Relaxed structures: TaPtSi

The crystal structure of TaPtSi was changed from Pnma to Cmcm or F-43m. The composition was held, and the atoms and the lattice relaxed within each structure's symmetry.

TaPtSi (Pnma), relaxed in MS-B86bl (VASP):
{"group": "Pnma", "cell": {"a": 6.392, "b": 3.814, "c": 7.366}, "sites": [["Pt", "4c", 0.1522, 0.25, 0.4322], ["Si", "4c", 0.2305, 0.75, 0.6253], ["Ta", "4c", 0.0259, 0.25, 0.8364]]}

TaPtSi (Pnma), relaxed in r2SCAN+rVV10 (VASP):
{"group": "Pnma", "cell": {"a": 6.429, "b": 3.8, "c": 7.386}, "sites": [["Pt", "4c", 0.1525, 0.25, 0.4313], ["Si", "4c", 0.2296, 0.75, 0.626], ["Ta", "4c", 0.0256, 0.25, 0.8379]]}

TaPtSi (Pnma), relaxed in vdW-DF-cx (SIESTA):
{"group": "Pnma", "cell": {"a": 6.41, "b": 3.823, "c": 7.418}, "sites": [["Pt", "4c", 0.1525, 0.25, 0.4316], ["Si", "4c", 0.2324, 0.75, 0.6254], ["Ta", "4c", 0.026, 0.25, 0.836]]}

TaPtSi (Cmcm), relaxed in PBEsol (VASP):
{"group": "Cmcm", "cell": {"a": 3.787, "b": 9.137, "c": 5.228}, "sites": [["Pt", "4a", 0, 0, 0], ["Si", "4c", 0, 0.3994, 0.25], ["Ta", "4c", 0, 0.2926, 0.75]]}

TaPtSi (Cmcm), relaxed in MS-B86bl (VASP):
{"group": "Cmcm", "cell": {"a": 3.793, "b": 9.151, "c": 5.221}, "sites": [["Pt", "4a", 0, 0, 0], ["Si", "4c", 0, 0.4008, 0.25], ["Ta", "4c", 0, 0.2922, 0.75]]}

TaPtSi (Cmcm), relaxed in vdW-DF-cx (SIESTA):
{"group": "Cmcm", "cell": {"a": 3.809, "b": 9.173, "c": 5.254}, "sites": [["Pt", "4a", 0, 0, 0], ["Si", "4c", 0, 0.3955, 0.25], ["Ta", "4c", 0, 0.2942, 0.75]]}

TaPtSi (F-43m), relaxed in r2SCAN (VASP):
{"group": "F-43m", "cell": {"a": 5.974}, "sites": [["Pt", "4c", 0.25, 0.25, 0.25], ["Si", "4b", 0, 0, 0.5], ["Ta", "4a", 0, 0, 0]]}

TaPtSi (F-43m), relaxed in MS-B86bl (VASP):
{"group": "F-43m", "cell": {"a": 5.954}, "sites": [["Pt", "4c", 0.25, 0.25, 0.25], ["Si", "4b", 0, 0, 0.5], ["Ta", "4a", 0, 0, 0]]}

TaPtSi (F-43m), relaxed in r2SCAN+rVV10 (VASP):
{"group": "F-43m", "cell": {"a": 5.964}, "sites": [["Pt", "4c", 0.25, 0.25, 0.25], ["Si", "4b", 0, 0, 0.5], ["Ta", "4a", 0, 0, 0]]}

TaPtSi (F-43m), relaxed in vdW-DF-cx (SIESTA):
{"group": "F-43m", "cell": {"a": 5.975}, "sites": [["Pt", "4c", 0.25, 0.25, 0.25], ["Si", "4b", 0, 0, 0.5], ["Ta", "4a", 0, 0, 0]]}
